Relaxed structures: Y2AgZn3Ga4

In Y2AgZn3Ga4, one Zn atom in 12 (4-fold site) was replaced by Cd or In. All runs used one cell of 40 atoms, in which the atoms and the lattice relaxed.

Y2AgZn3Ga4 (P-4m2), relaxed in r2SCAN:
{"group": "P-4m2", "cell": {"a": 4.125, "c": 10.773}, "sites": [["Ag", "1a", 0, 0, 0], ["Ga", "1c", 0.5, 0.5, 0.5], ["Ga", "1d", 0, 0, 0.5], ["Ga", "2g", 0, 0.5, 0.858], ["Y", "2g", 0, 0.5, 0.2532], ["Zn", "1b", 0.5, 0.5, 0], ["Zn", "2g", 0, 0.5, 0.6369]]}

Y2AgZn3Ga4 (P-4m2), relaxed in PBEsol:
{"group": "P-4m2", "cell": {"a": 4.093, "c": 10.697}, "sites": [["Ag", "1a", 0, 0, 0], ["Ga", "1c", 0.5, 0.5, 0.5], ["Ga", "1d", 0, 0, 0.5], ["Ga", "2g", 0, 0.5, 0.8581], ["Y", "2g", 0, 0.5, 0.2535], ["Zn", "1b", 0.5, 0.5, 0], ["Zn", "2g", 0, 0.5, 0.6372]]}

Y2AgZn3Ga4 (P-4m2), relaxed in r2SCAN+D3(BJ):
{"group": "P-4m2", "cell": {"a": 4.098, "c": 10.714}, "sites": [["Ag", "1a", 0, 0, 0], ["Ga", "1c", 0.5, 0.5, 0.5], ["Ga", "1d", 0, 0, 0.5], ["Ga", "2g", 0, 0.5, 0.8578], ["Y", "2g", 0, 0.5, 0.2535], ["Zn", "1b", 0.5, 0.5, 0], ["Zn", "2g", 0, 0.5, 0.6369]]}

Y2AgZn3Ga4 (P-4m2), relaxed in HSE06:
{"group": "P-4m2", "cell": {"a": 4.146, "c": 10.889}, "sites": [["Ag", "1a", 0, 0, 0], ["Ga", "1c", 0.5, 0.5, 0.5], ["Ga", "1d", 0, 0, 0.5], ["Ga", "2g", 0, 0.5, 0.8582], ["Y", "2g", 0, 0.5, 0.2528], ["Zn", "1b", 0.5, 0.5, 0], ["Zn", "2g", 0, 0.5, 0.638]]}

Cd substituting for Zn (4-fold site) in Y2AgZn3Ga4 (P-4m2), 1 in 12, relaxed in r2SCAN:
{"group": "I-4m2", "cell": {"a": 8.272, "c": 21.632}, "sites": [["Ag", "8g", 0.2483, 0.2483, 0.5], ["Cd", "2a", 0, 0, 0], ["Ga", "2c", 0, 0.5, 0.25], ["Ga", "2d", 0, 0.5, 0.75], ["Ga", "4e", 0, 0, 0.2499], ["Ga", "8h", 0.2496, 0.2504, 0.75], ["Ga", "8i", 0, 0.2492, 0.5716], ["Ga", "8i", 0, 0.261, 0.0727], ["Y", "8i", 0, 0.2482, 0.3722], ["Y", "8i", 0, 0.2503, 0.8722], ["Zn", "2b", 0, 0, 0.5], ["Zn", "4f", 0, 0.5, 0.502], ["Zn", "8i", 0, 0.2501, 0.6819], ["Zn", "8i", 0, 0.2501, 0.1824]]}

Cd substituting for Zn (4-fold site) in Y2AgZn3Ga4 (P-4m2), 1 in 12, relaxed in PBEsol:
{"group": "I-4m2", "cell": {"a": 8.206, "c": 21.488}, "sites": [["Ag", "8g", 0.2482, 0.2482, 0.5], ["Cd", "2a", 0, 0, 0], ["Ga", "2c", 0, 0.5, 0.25], ["Ga", "2d", 0, 0.5, 0.75], ["Ga", "4e", 0, 0, 0.2498], ["Ga", "8h", 0.2498, 0.2502, 0.75], ["Ga", "8i", 0, 0.2488, 0.5717], ["Ga", "8i", 0, 0.2616, 0.0724], ["Y", "8i", 0, 0.2481, 0.372], ["Y", "8i", 0, 0.2502, 0.8721], ["Zn", "2b", 0, 0, 0.5], ["Zn", "4f", 0, 0.5, 0.5025], ["Zn", "8i", 0, 0.25, 0.1821], ["Zn", "8i", 0, 0.2501, 0.6818]]}

Cd substituting for Zn (4-fold site) in Y2AgZn3Ga4 (P-4m2), 1 in 12, relaxed in r2SCAN+D3(BJ):
{"group": "I-4m2", "cell": {"a": 8.216, "c": 21.52}, "sites": [["Ag", "8g", 0.2482, 0.2482, 0.5], ["Cd", "2a", 0, 0, 0], ["Ga", "2c", 0, 0.5, 0.25], ["Ga", "2d", 0, 0.5, 0.75], ["Ga", "4e", 0, 0, 0.2498], ["Ga", "8h", 0.2497, 0.2503, 0.75], ["Ga", "8i", 0, 0.2491, 0.5718], ["Ga", "8i", 0, 0.2613, 0.0728], ["Y", "8i", 0, 0.2481, 0.372], ["Y", "8i", 0, 0.2503, 0.8721], ["Zn", "2b", 0, 0, 0.5], ["Zn", "4f", 0, 0.5, 0.5022], ["Zn", "8i", 0, 0.2501, 0.6819], ["Zn", "8i", 0, 0.2501, 0.1823]]}

Cd substituting for Zn (4-fold site) in Y2AgZn3Ga4 (P-4m2), 1 in 12, relaxed in HSE06:
{"group": "I-4m2", "cell": {"a": 8.309, "c": 21.879}, "sites": [["Ag", "8g", 0.2482, 0.2482, 0.5], ["Cd", "2a", 0, 0, 0], ["Ga", "2c", 0, 0.5, 0.25], ["Ga", "2d", 0, 0.5, 0.75], ["Ga", "4e", 0, 0, 0.2498], ["Ga", "8h", 0.2498, 0.2502, 0.75], ["Ga", "8i", 0, 0.249, 0.5717], ["Ga", "8i", 0, 0.2603, 0.0725], ["Y", "8i", 0, 0.2484, 0.3724], ["Y", "8i", 0, 0.2503, 0.8725], ["Zn", "2b", 0, 0, 0.5], ["Zn", "4f", 0, 0.5, 0.502], ["Zn", "8i", 0, 0.25, 0.6814], ["Zn", "8i", 0, 0.2501, 0.1817]]}

In substituting for Zn (4-fold site) in Y2AgZn3Ga4 (P-4m2), 1 in 12, relaxed in r2SCAN:
{"group": "I-4m2", "cell": {"a": 8.282, "c": 21.634}, "sites": [["Ag", "8g", 0.2474, 0.2474, 0.5], ["Ga", "2c", 0, 0.5, 0.25], ["Ga", "2d", 0, 0.5, 0.75], ["Ga", "4e", 0, 0, 0.2495], ["Ga", "8h", 0.2498, 0.2502, 0.25], ["Ga", "8i", 0, 0.2487, 0.572], ["Ga", "8i", 0, 0.2655, 0.0727], ["In", "2a", 0, 0, 0], ["Y", "8i", 0, 0.2475, 0.372], ["Y", "8i", 0, 0.2509, 0.8717], ["Zn", "2b", 0, 0, 0.5], ["Zn", "4f", 0, 0.5, 0.5036], ["Zn", "8i", 0, 0.2497, 0.6823], ["Zn", "8i", 0, 0.2499, 0.1821]]}

In substituting for Zn (4-fold site) in Y2AgZn3Ga4 (P-4m2), 1 in 12, relaxed in PBEsol:
{"group": "I-4m2", "cell": {"a": 8.217, "c": 21.482}, "sites": [["Ag", "8g", 0.2474, 0.2474, 0.5], ["Ga", "2c", 0, 0.5, 0.25], ["Ga", "2d", 0, 0.5, 0.75], ["Ga", "4e", 0, 0, 0.2495], ["Ga", "8h", 0.2498, 0.2502, 0.25], ["Ga", "8i", 0, 0.2481, 0.572], ["Ga", "8i", 0, 0.2668, 0.0725], ["In", "2a", 0, 0, 0], ["Y", "8i", 0, 0.2474, 0.3718], ["Y", "8i", 0, 0.2507, 0.8718], ["Zn", "2b", 0, 0, 0.5], ["Zn", "4f", 0, 0.5, 0.5043], ["Zn", "8i", 0, 0.2497, 0.1819], ["Zn", "8i", 0, 0.2499, 0.6822]]}

In substituting for Zn (4-fold site) in Y2AgZn3Ga4 (P-4m2), 1 in 12, relaxed in r2SCAN+D3(BJ):
{"group": "I-4m2", "cell": {"a": 8.222, "c": 21.533}, "sites": [["Ag", "8g", 0.2473, 0.2473, 0.5], ["Ga", "2c", 0, 0.5, 0.25], ["Ga", "2d", 0, 0.5, 0.75], ["Ga", "4e", 0, 0, 0.2495], ["Ga", "8h", 0.2498, 0.2502, 0.25], ["Ga", "8i", 0, 0.2486, 0.5722], ["Ga", "8i", 0, 0.2657, 0.0728], ["In", "2a", 0, 0, 0], ["Y", "8i", 0, 0.2474, 0.3719], ["Y", "8i", 0, 0.2508, 0.8718], ["Zn", "2b", 0, 0, 0.5], ["Zn", "4f", 0, 0.5, 0.5037], ["Zn", "8i", 0, 0.2498, 0.6822], ["Zn", "8i", 0, 0.2499, 0.1821]]}

In substituting for Zn (4-fold site) in Y2AgZn3Ga4 (P-4m2), 1 in 12, relaxed in HSE06:
{"group": "I-4m2", "cell": {"a": 8.315, "c": 21.875}, "sites": [["Ag", "8g", 0.2474, 0.2474, 0.5], ["Ga", "2c", 0, 0.5, 0.25], ["Ga", "2d", 0, 0.5, 0.75], ["Ga", "4e", 0, 0, 0.2494], ["Ga", "8h", 0.2497, 0.2503, 0.25], ["Ga", "8i", 0, 0.2487, 0.572], ["Ga", "8i", 0, 0.2645, 0.0725], ["In", "2a", 0, 0, 0], ["Y", "8i", 0, 0.2477, 0.3724], ["Y", "8i", 0, 0.2507, 0.8721], ["Zn", "2b", 0, 0, 0.5], ["Zn", "4f", 0, 0.5, 0.5035], ["Zn", "8i", 0, 0.2497, 0.6817], ["Zn", "8i", 0, 0.2499, 0.1814]]}
